Crystal record: Pb2TiSiO6 (Fm-3m)

Pb2TiSiO6 was derived from Pb2TiSnO6 (I4mm; itself made from PbTiO3 by substitution) by replacing Sn by Si.

PBEsol: plane-wave DFT (VASP), gave the structure
HSE06: hybrid DFT (VASP), at the PBEsol geometry
MACE-MPA-0: machine-learned potential, relaxed for itself

Computing times, on virtual CPUs of a shared server
Method | k-points | One run
PBEsol (VASP) | 6×6×6 | 51 s on 1 CPU
mBJ (VASP) | 6×6×6 | 4.9 min on 1 CPU
HSE06 (VASP) | 3×3×3 | 5.7 min on 2 CPUs
MACE-MPA-0 | n/a | under 1 s on 1 CPU
One run is the wall time to compute the 10-atom cell from scratch, at fixed geometry with those k-points, plus any analysis of its bands, orbitals and charges, which differs between methods.

The HSE06 k-mesh misses a band edge, which was reached by a step of 0.72 eV along the PBEsol bands. Spin-orbit coupling is left out of the properties listed below, though the crystal holds Pb. A static permittivity above about 25 can be sensitive to the pseudopotential for Ti. Programs then differ by 10 to 40%, and two that agree can share an error.

The crystal is cubic (Fm-3m). Its primitive cell in POSCAR format:
Pb2TiSiO6
1.0
-2.6924 2.6924 3.8076
2.6924 -2.6924 3.8076
2.6924 2.6924 -3.8076
O Ti Si Pb
6 1 1 2
Direct
0.0086 0.0086 0.4792
0.0086 0.5294 0
0.5294 0.5294 0
0.5294 0.5294 0.5208
0.5294 0.0086 0
0.0086 0.0086 0
0.269 0.269 0
0.769 0.769 0
0.519 0.019 0.5
0.019 0.519 0.5

Property | Method and value
Band gap (eV) | PBEsol gives 1.70, HSE06 gives 3.07
Formation energy (eV/atom) | PBEsol gives −2.237, MACE-MPA-0 gives −2.218
Volume per atom (Å³) | PBEsol gives 11.04, MACE-MPA-0 gives 11.56
Mean static permittivity | PBEsol gives 130.0
Bulk modulus (GPa) | PBEsol gives 206, MACE-MPA-0 gives 187
Harmonic-mean hole mass (m_e) | PBEsol gives 0.43

In PBEsol the gap is indirect; the valence edge is mainly O p and Pb s; the conduction edge is mainly Ti d.

At 0 K, PBEsol finds no imaginary vibration at the zone centre.